Relaxed structures: MgCdSSe

In MgCdSSe, every Cd atom was replaced by Zn or Sn. Each began in the structure of MgCdSSe, and the atoms and the lattice relaxed within its symmetry.

MgZnSSe (R3m), unstable to distortion according to a learned potential, relaxed in PBEsol (VASP):
{"group": "R3m", "cell": {"a": 3.706, "c": 18.124}, "sites": [["Mg", "3a", 0, 0, 0.4953], ["S", "3a", 0, 0, 0.7481], ["Se", "3a", 0, 0, 0.2544], ["Zn", "3a", 0, 0, 0.0023]]}

MgZnSSe (R3m), held on the lattice of MgCdSSe, relaxed in PBEsol (VASP):
{"group": "R3m", "cell": {"a": 3.84, "c": 18.78}, "sites": [["Mg", "3a", 0, 0, 0.4914], ["S", "3a", 0, 0, 0.752], ["Se", "3a", 0, 0, 0.2586], ["Zn", "3a", 0, 0, 0.998]]}
